Crystal record: Ca2AuC (Cmcm)

This crystal was derived from Ca2AuN (Cmcm) by replacing N by C.

Method
We optimised the atoms and lattice with plane-wave r2SCAN in VASP, keeping the symmetry. For comparison we relaxed it with PBEsol (VASP) and the machine-learned potential PET-MAD-S 1.6.

Computing times, on virtual CPUs of a shared Intel Xeon server
Method | k-points | One run
r2SCAN (VASP) | 11×8×11 | 4.2 min on 12 CPUs
PBEsol (VASP) | 11×8×11 | 5.2 min on 2 CPUs
PET-MAD-S 1.6 | n/a | under 1 s on 1 CPU
One run is the wall time to compute the 8-atom cell from scratch, at fixed geometry with those k-points, plus any analysis of its bands, orbitals and charges, which differs between methods.

The formation energy's elemental references include diamond-cubic C. The density of states is a broadened average over interpolated bands, and can be 20% or more from the value at the Fermi level itself.

Structure
The crystal is orthorhombic (Cmcm). Its primitive cell in POSCAR format:
Ca2AuC
1.0
3.5218 0 0
0 0 5.0292
1.7609 -9.5235 0
C Ca Au
2 4 2
Direct
0.1882 0.75 0.6236
0.8118 0.25 0.3764
0.4071 0.25 0.1858
0.5929 0.75 0.8142
0.2111 0.25 0.5778
0.7889 0.75 0.4222
0.9588 0.75 0.0824
0.0412 0.25 0.9176

Properties
Property | Method and value
Formation energy (eV/atom) | r2SCAN gives −0.024, PBEsol gives 0.081, PET-MAD-S 1.6 gives 0.008
Volume per atom (Å³) | r2SCAN gives 21.08, PBEsol gives 20.32, PET-MAD-S 1.6 gives 20.87
Bulk modulus (GPa) | PET-MAD-S 1.6 gives 56
Density of states at E_F (states/eV per atom) | r2SCAN gives 0.61, PBEsol gives 0.64

It has no band gap in r2SCAN, and the states at the Fermi level are mainly C p and Ca d.

Stability
At 0 K, PET-MAD-S 1.6 finds a vibration that is very soft or unstable.